Cubic Sr2ZnTeO6 from first principles

This crystal was built from Ba2ZnTeO6 (Fm-3m) by replacing Ba by Sr.

We optimised the atoms and lattice with plane-wave PBEsol in GPAW, keeping the symmetry. We then ran the hybrid HSE06@PBE (GPAW) on the result.

Computing times, on virtual CPUs of a shared server
Method | k-points | One run
PBEsol (GPAW) | 5×5×5 | 2.4 min on 2 CPUs
revTPSS (VASP) | 5×5×5 | not given
HSE06@PBE (GPAW) | 3×3×3 | 2.4 min on 2 CPUs
One run is the wall time to compute the 10-atom cell from scratch, at fixed geometry with those k-points, plus any analysis of its bands, orbitals and charges, which differs between methods.

A machine-learned potential finds that this structure, once disturbed, distorts and gains at least 19 meV per atom. Spin-orbit coupling is left out of the properties listed below, though the crystal holds Te.

The crystal is cubic (Fm-3m). Its primitive cell in JSON:
{"lattice_angstrom": [[-2.8033, -2.8033, 3.9645], [-2.8033, 2.8033, 3.9645], [-5.6066, 0.0, 0.0]], "species": ["O", "O", "O", "O", "O", "O", "Zn", "Te", "Sr", "Sr"], "fractional": [[0.7417, 0.7417, 0.2583], [0.2583, 0.7417, 0.2583], [0.7417, 0.2583, 0.2583], [0.2583, 0.2583, 0.7417], [0.7417, 0.2583, 0.7417], [0.2583, 0.7417, 0.7417], [0.0, 0.0, 0.0], [0.5, 0.5, 0.5], [0.75, 0.75, 0.75], [0.25, 0.25, 0.25]]}

At 0 K, PBEsol finds it unstable, with imaginary vibration at the zone centre (down to 142i cm⁻¹).

Property | Method and value
Band gap (eV) | PBEsol gives 1.34, HSE06@PBE gives 3.10
Formation energy (eV/atom) | PBEsol gives −2.096
Volume per atom (Å³) | PBEsol gives 12.46

In PBEsol the gap is direct; the valence edge is mainly O p; the conduction edge is mainly Zn s, Te s and O s. In VASP, PBEsol gives a band gap of 1.20 eV. Local-orbital PBE in the program CP2K disagrees on the band gap, giving 0.11 eV.